Relaxed structures: K2AgSb

In K2AgSb, a fraction x of the Ag atoms was replaced by Cu. Every composition used one cell of 8 atoms with 2 of these sites, and the atoms and the lattice relaxed.

K2AgSb (Cmcm), relaxed in HSE06 (VASP):
{"group": "Cmcm", "cell": {"a": 10.55, "b": 8.37, "c": 6.322}, "sites": [["Ag", "4b", 0, 0.5, 0], ["K", "8g", 0.1716, 0.1465, 0.25], ["Sb", "4c", 0, 0.2375, 0.75]]}

K2AgSb (Cmcm), relaxed in PBEsol (VASP):
{"group": "Cmcm", "cell": {"a": 10.432, "b": 8.209, "c": 6.199}, "sites": [["Ag", "4b", 0, 0.5, 0], ["K", "8g", 0.1722, 0.1494, 0.25], ["Sb", "4c", 0, 0.2342, 0.75]]}

K2AgSb (Cmcm), relaxed in SOGGA (VASP):
{"group": "Cmcm", "cell": {"a": 10.412, "b": 8.192, "c": 6.162}, "sites": [["Ag", "4b", 0, 0.5, 0], ["K", "8g", 0.1723, 0.1489, 0.25], ["Sb", "4c", 0, 0.234, 0.75]]}

K2AgSb (Cmcm), relaxed in LDA (SIESTA):
{"group": "Cmcm", "cell": {"a": 10.127, "b": 8.083, "c": 5.981}, "sites": [["Ag", "4b", 0, 0.5, 0], ["K", "8g", 0.174, 0.1495, 0.25], ["Sb", "4c", 0, 0.2257, 0.75]]}

K4CuAgSb2 (C2/m), relaxed in PBEsol (VASP):
{"group": "C2/m", "cell": {"a": 8.045, "b": 10.449, "c": 6.153, "beta": 91.63}, "sites": [["Ag", "2d", 0, 0.5, 0.5], ["Cu", "2b", 0, 0.5, 0], ["K", "8j", 0.1513, 0.1709, 0.2508], ["Sb", "4i", 0.2423, 0, 0.7627]]}

K4CuAgSb2 (C2/m), relaxed in r2SCAN (VASP):
{"group": "C2/m", "cell": {"a": 8.137, "b": 10.516, "c": 6.239, "beta": 91.82}, "sites": [["Ag", "2d", 0, 0.5, 0.5], ["Cu", "2b", 0, 0.5, 0], ["K", "8j", 0.1505, 0.1699, 0.2508], ["Sb", "4i", 0.2447, 0, 0.763]]}

K4CuAgSb2 (C2/m), relaxed in SOGGA (VASP):
{"group": "C2/m", "cell": {"a": 8.042, "b": 10.427, "c": 6.106, "beta": 91.67}, "sites": [["Ag", "2d", 0, 0.5, 0.5], ["Cu", "2b", 0, 0.5, 0], ["K", "8j", 0.1504, 0.1711, 0.2509], ["Sb", "4i", 0.242, 0, 0.7626]]}

K4CuAgSb2 (C2/m), relaxed in LDA (SIESTA):
{"group": "C2/m", "cell": {"a": 7.948, "b": 10.136, "c": 5.917, "beta": 91.78}, "sites": [["Ag", "2d", 0, 0.5, 0.5], ["Cu", "2b", 0, 0.5, 0], ["K", "8j", 0.1494, 0.173, 0.2516], ["Sb", "4i", 0.2339, 0, 0.7625]]}

K2CuSb (Cmcm), relaxed in HSE06 (VASP):
{"group": "Cmcm", "cell": {"a": 10.573, "b": 7.997, "c": 6.25}, "sites": [["Cu", "4b", 0, 0.5, 0], ["K", "8g", 0.1683, 0.1528, 0.25], ["Sb", "4c", 0, 0.2527, 0.75]]}

K2CuSb (Cmcm), relaxed in PBEsol (VASP):
{"group": "Cmcm", "cell": {"a": 10.475, "b": 7.831, "c": 6.147}, "sites": [["Cu", "4b", 0, 0.5, 0], ["K", "8g", 0.1686, 0.157, 0.25], ["Sb", "4c", 0, 0.2497, 0.75]]}

K2CuSb (Cmcm), relaxed in r2SCAN (VASP):
{"group": "Cmcm", "cell": {"a": 10.546, "b": 7.892, "c": 6.247}, "sites": [["Cu", "4b", 0, 0.5, 0], ["K", "8g", 0.1675, 0.1571, 0.25], ["Sb", "4c", 0, 0.2526, 0.75]]}

K2CuSb (Cmcm), relaxed in SOGGA (VASP):
{"group": "Cmcm", "cell": {"a": 10.456, "b": 7.826, "c": 6.101}, "sites": [["Cu", "4b", 0, 0.5, 0], ["K", "8g", 0.1688, 0.1562, 0.25], ["Sb", "4c", 0, 0.2491, 0.75]]}
